Relaxed structures: Cu2CdSnTe4

In Cu2CdSnTe4, a fraction x of the Te atoms was replaced by S. Every composition used one cell of 8 atoms with 4 of these sites, and the atoms and the lattice relaxed.

Cu2CdSnTe3S (Cm), relaxed in r2SCAN+D3(BJ) (our DFT code):
{"group": "Cm", "cell": {"a": 8.538, "b": 8.562, "c": 7.296, "beta": 125.19}, "sites": [["Cd", "2a", 0.025, 0, 0.0216], ["Cu", "4b", 0.4933, 0.2241, 0.481], ["S", "2a", 0.3928, 0, 0.276], ["Sn", "2a", 0.4886, 0, 0.0116], ["Te", "2a", 0.3875, 0.5, 0.2932], ["Te", "4b", 0.3597, 0.2499, 0.7179]]}

Cu2CdSnTe2S2 (Fmm2), relaxed in vdW-DF2 (VASP):
{"group": "Fmm2", "cell": {"a": 8.687, "b": 8.732, "c": 12.184}, "sites": [["Cd", "4a", 0, 0, 0.0201], ["Cu", "8b", 0.25, 0.25, 0.2317], ["S", "8d", 0.2391, 0, 0.6412], ["Sn", "4a", 0, 0, 0.5121], ["Te", "8c", 0, 0.248, 0.861]]}

Cu2CdSnTe2S2 (Fmm2), relaxed in r2SCAN+D3(BJ) (our DFT code):
{"group": "Fmm2", "cell": {"a": 8.303, "b": 8.327, "c": 11.572}, "sites": [["Cd", "4a", 0, 0, 0.0238], ["Cu", "8b", 0.25, 0.25, 0.23], ["S", "8d", 0.2372, 0, 0.6419], ["Sn", "4a", 0, 0, 0.5111], ["Te", "8c", 0, 0.2472, 0.8607]]}

Cu2CdSnTe2S2 (Fmm2), relaxed in HISS (our DFT code):
{"group": "Fmm2", "cell": {"a": 8.298, "b": 8.444, "c": 11.622}, "sites": [["Cd", "4a", 0, 0, 0.0216], ["Cu", "8b", 0.25, 0.25, 0.2308], ["S", "8d", 0.2343, 0, 0.6379], ["Sn", "4a", 0, 0, 0.5107], ["Te", "8c", 0, 0.2499, 0.8651]]}

Cu2CdSnTeS3 (Cm), relaxed in r2SCAN (our DFT code):
{"group": "Cm", "cell": {"a": 8.129, "b": 8.112, "c": 6.899, "beta": 125.19}, "sites": [["Cd", "2a", 0.0028, 0, 0.976], ["Cu", "4b", 0.0109, 0.2762, 0.5193], ["S", "2a", 0.3872, 0, 0.2696], ["S", "4b", 0.3575, 0.2392, 0.7184], ["Sn", "2a", 0.4817, 0, 0.9895], ["Te", "2a", 0.3915, 0.5, 0.2895]]}

Cu2CdSnTeS3 (Cm), relaxed in r2SCAN+D3(BJ) (our DFT code):
{"group": "Cm", "cell": {"a": 8.082, "b": 8.064, "c": 6.858, "beta": 125.18}, "sites": [["Cd", "2a", 0.0025, 0, 0.9752], ["Cu", "4b", 0.0113, 0.2765, 0.5198], ["S", "2a", 0.3867, 0, 0.2699], ["S", "4b", 0.3571, 0.2393, 0.7177], ["Sn", "2a", 0.4819, 0, 0.9898], ["Te", "2a", 0.3921, 0.5, 0.29]]}

Cu2CdSnTeS3 (Cm), relaxed in HISS (our DFT code):
{"group": "Cm", "cell": {"a": 8.176, "b": 8.095, "c": 6.9, "beta": 125.42}, "sites": [["Cd", "2a", 0.0027, 0, 0.9777], ["Cu", "4b", 0.0098, 0.2762, 0.5185], ["S", "2a", 0.3837, 0, 0.2568], ["S", "4b", 0.3614, 0.2366, 0.727], ["Sn", "2a", 0.4839, 0, 0.9902], ["Te", "2a", 0.3873, 0.5, 0.2844]]}
